Relaxed structures: ScZrCu4Ga2

Films of ScZrCu4Ga2 with (11-20) faces were cut to different thicknesses. Each has the bulk's composition, and bare surfaces. The in-plane lattice was held at the bulk's, and all atoms relaxed.

The (11-20) surface of ScZrCu4Ga2 (P-6m2), 4.2 Å film, relaxed in r2SCAN:
16
Lattice="7.9872 0 0 0 7.2433 0 0 0 15.0798" pbc="T T F"
Cu 2.704 3.766 6.195
Cu 5.283 3.766 6.195
Cu 1.295 5.934 6.276
Cu 6.692 5.934 6.276
Ga 2.039 1.172 6.572
Ga 5.949 1.172 6.572
Sc 0 3.475 6.844
Zr 3.994 6.169 6.976
Zr 3.994 2.547 8.104
Sc 0 7.097 8.236
Ga 2.039 4.793 8.507
Ga 5.949 4.793 8.507
Cu 1.295 2.313 8.803
Cu 6.692 2.313 8.803
Cu 2.704 0.144 8.884
Cu 5.283 0.144 8.884

The (11-20) surface of ScZrCu4Ga2 (P-6m2), 4.2 Å film, relaxed in PBEsol:
16
Lattice="7.9145 0 0 0 7.2107 0 0 0 15.0798" pbc="T T F"
Cu 2.678 3.748 6.212
Cu 5.236 3.748 6.212
Cu 1.283 5.908 6.287
Cu 6.632 5.908 6.287
Ga 2.022 1.167 6.567
Ga 5.893 1.167 6.567
Sc 0 3.473 6.841
Zr 3.957 6.128 6.968
Zr 3.957 2.522 8.112
Sc 0 7.078 8.239
Ga 2.022 4.772 8.513
Ga 5.893 4.772 8.513
Cu 1.283 2.302 8.793
Cu 6.632 2.302 8.793
Cu 2.678 0.143 8.868
Cu 5.236 0.143 8.868

The (11-20) surface of ScZrCu4Ga2 (P-6m2), 6.2 Å film, relaxed in r2SCAN:
24
Lattice="7.9872 0 0 0 7.2433 0 0 0 17.1596" pbc="T T F"
Ga 1.878 1.219 6.415
Ga 6.11 1.219 6.415
Sc 0 3.564 6.449
Cu 2.693 3.619 6.478
Cu 5.294 3.619 6.478
Cu 1.292 6.025 6.477
Cu 6.696 6.025 6.477
Zr 3.994 5.992 6.748
Cu 2.661 0.113 8.58
Cu 5.326 0.113 8.58
Cu 1.273 2.387 8.58
Cu 6.714 2.387 8.58
Zr 3.994 2.517 8.58
Ga 1.945 4.814 8.58
Ga 6.042 4.814 8.58
Sc 0 7.212 8.58
Zr 3.994 5.992 10.412
Ga 1.878 1.219 10.745
Ga 6.11 1.219 10.745
Sc 0 3.564 10.711
Cu 2.693 3.619 10.681
Cu 5.294 3.619 10.681
Cu 1.292 6.025 10.683
Cu 6.696 6.025 10.683

The (11-20) surface of ScZrCu4Ga2 (P-6m2), 6.2 Å film, relaxed in PBEsol:
24
Lattice="7.9145 0 0 0 7.2107 0 0 0 17.1596" pbc="T T F"
Ga 1.915 1.208 6.427
Ga 5.999 1.208 6.427
Sc 0 3.542 6.473
Cu 2.672 3.617 6.49
Cu 5.242 3.617 6.49
Cu 1.274 5.986 6.481
Cu 6.641 5.986 6.481
Zr 3.957 5.992 6.724
Cu 2.642 0.097 8.58
Cu 5.273 0.097 8.58
Cu 1.263 2.375 8.58
Cu 6.652 2.375 8.58
Zr 3.957 2.489 8.58
Ga 1.944 4.802 8.58
Ga 5.97 4.802 8.58
Sc 0 7.182 8.58
Zr 3.957 5.992 10.436
Ga 1.915 1.208 10.733
Ga 5.999 1.208 10.733
Sc 0 3.542 10.687
Cu 2.672 3.617 10.669
Cu 5.242 3.617 10.669
Cu 1.274 5.986 10.678
Cu 6.641 5.986 10.678

The (11-20) surface of ScZrCu4Ga2 (P-6m2), 8.3 Å film, relaxed in r2SCAN:
32
Lattice="7.9872 0 0 0 7.2433 0 0 0 19.2394" pbc="T T F"
Sc 0 3.529 6.449
Ga 2.089 1.186 6.478
Ga 5.898 1.186 6.478
Cu 2.712 3.676 6.491
Cu 5.275 3.676 6.491
Cu 1.281 5.987 6.477
Cu 6.707 5.987 6.477
Zr 3.994 6.116 6.607
Zr 3.994 2.412 8.523
Sc 0 0.007 8.57
Cu 1.28 2.412 8.551
Cu 6.707 2.412 8.551
Ga 1.993 4.849 8.56
Ga 5.994 4.849 8.56
Cu 2.689 0.002 8.652
Cu 5.299 0.002 8.652
Cu 2.689 3.624 10.588
Cu 5.299 3.624 10.588
Ga 1.993 1.228 10.68
Ga 5.994 1.228 10.68
Sc 0 3.629 10.67
Cu 1.28 6.033 10.688
Zr 3.994 6.034 10.716
Cu 6.707 6.033 10.688
Zr 3.994 2.495 12.633
Cu 2.712 0.054 12.749
Cu 5.275 0.054 12.749
Cu 1.281 2.366 12.763
Cu 6.707 2.366 12.763
Ga 2.089 4.808 12.761
Ga 5.898 4.808 12.761
Sc 0 7.151 12.79

The (11-20) surface of ScZrCu4Ga2 (P-6m2), 8.3 Å film, relaxed in PBEsol:
32
Lattice="7.9145 0 0 0 7.2107 0 0 0 19.2394" pbc="T T F"
Ga 2.066 1.178 6.49
Ga 5.848 1.178 6.49
Sc 0 3.516 6.465
Cu 2.685 3.661 6.495
Cu 5.23 3.661 6.495
Cu 1.269 5.958 6.473
Cu 6.646 5.958 6.473
Zr 3.957 6.08 6.635
Zr 3.957 2.408 8.516
Sc 0 0.003 8.558
Cu 1.266 2.401 8.559
Cu 6.649 2.401 8.559
Ga 1.965 4.828 8.563
Ga 5.949 4.828 8.563
Cu 2.668 0.006 8.66
Cu 5.246 0.006 8.66
Cu 2.668 3.612 10.579
Cu 5.246 3.612 10.579
Ga 1.965 1.223 10.676
Ga 5.949 1.223 10.676
Sc 0 3.608 10.681
Cu 1.266 6.006 10.68
Zr 3.957 6.013 10.724
Cu 6.649 6.006 10.68
Zr 3.957 2.475 12.604
Cu 2.685 0.055 12.745
Cu 5.23 0.055 12.745
Ga 2.066 4.784 12.75
Ga 5.848 4.784 12.75
Cu 1.269 2.353 12.766
Cu 6.646 2.353 12.766
Sc 0 7.122 12.774

The (11-20) surface of ScZrCu4Ga2 (P-6m2), 10.4 Å film, relaxed in r2SCAN:
40
Lattice="7.9872 0 0 0 7.2433 0 0 0 21.3192" pbc="T T F"
Ga 2.114 1.19 6.435
Ga 5.874 1.19 6.435
Sc 0 3.528 6.483
Cu 2.703 3.657 6.496
Cu 5.285 3.657 6.496
Cu 1.286 5.99 6.462
Cu 6.701 5.99 6.462
Zr 3.994 6.096 6.586
Sc 0 7.242 8.522
Cu 2.692 0.019 8.606
Cu 5.295 0.019 8.606
Cu 1.285 2.398 8.554
Zr 3.994 2.446 8.558
Cu 6.702 2.398 8.554
Ga 2.013 4.845 8.573
Ga 5.974 4.845 8.573
Ga 2.033 1.218 10.66
Ga 5.954 1.218 10.66
Sc 0 3.627 10.66
Cu 2.685 3.614 10.66
Cu 5.302 3.614 10.66
Zr 3.994 6.017 10.66
Cu 1.269 6.063 10.66
Cu 6.718 6.063 10.66
Cu 2.692 0.019 12.713
Cu 5.295 0.019 12.713
Ga 2.013 4.845 12.746
Ga 5.974 4.845 12.746
Cu 1.285 2.398 12.766
Zr 3.994 2.446 12.762
Cu 6.702 2.398 12.766
Sc 0 7.242 12.797
Zr 3.994 6.096 14.734
Sc 0 3.528 14.836
Cu 2.703 3.657 14.823
Cu 5.285 3.657 14.823
Ga 2.114 1.19 14.884
Ga 5.874 1.19 14.884
Cu 1.286 5.99 14.857
Cu 6.701 5.99 14.857

The (11-20) surface of ScZrCu4Ga2 (P-6m2), 10.4 Å film, relaxed in PBEsol:
40
Lattice="7.9145 0 0 0 7.2107 0 0 0 21.3192" pbc="T T F"
Ga 2.09 1.182 6.451
Ga 5.824 1.182 6.451
Sc 0 3.514 6.494
Cu 2.678 3.643 6.508
Cu 5.237 3.643 6.508
Cu 1.273 5.96 6.469
Cu 6.642 5.96 6.469
Zr 3.957 6.06 6.62
Sc 0 7.207 8.524
Cu 2.67 0.022 8.62
Cu 5.244 0.022 8.62
Cu 1.27 2.389 8.559
Zr 3.957 2.44 8.56
Cu 6.644 2.389 8.559
Ga 1.987 4.823 8.585
Ga 5.927 4.823 8.585
Ga 1.999 1.216 10.66
Ga 5.916 1.216 10.66
Sc 0 3.611 10.66
Cu 2.666 3.595 10.66
Cu 5.248 3.595 10.66
Cu 1.255 6.037 10.66
Zr 3.957 5.986 10.66
Cu 6.659 6.037 10.66
Cu 2.67 0.022 12.699
Cu 5.244 0.022 12.699
Ga 1.987 4.823 12.734
Ga 5.927 4.823 12.734
Cu 1.27 2.389 12.761
Zr 3.957 2.44 12.759
Cu 6.644 2.389 12.761
Sc 0 7.207 12.796
Zr 3.957 6.06 14.699
Sc 0 3.514 14.825
Cu 2.678 3.643 14.812
Cu 5.237 3.643 14.812
Ga 2.09 1.182 14.868
Ga 5.824 1.182 14.868
Cu 1.273 5.96 14.85
Cu 6.642 5.96 14.85
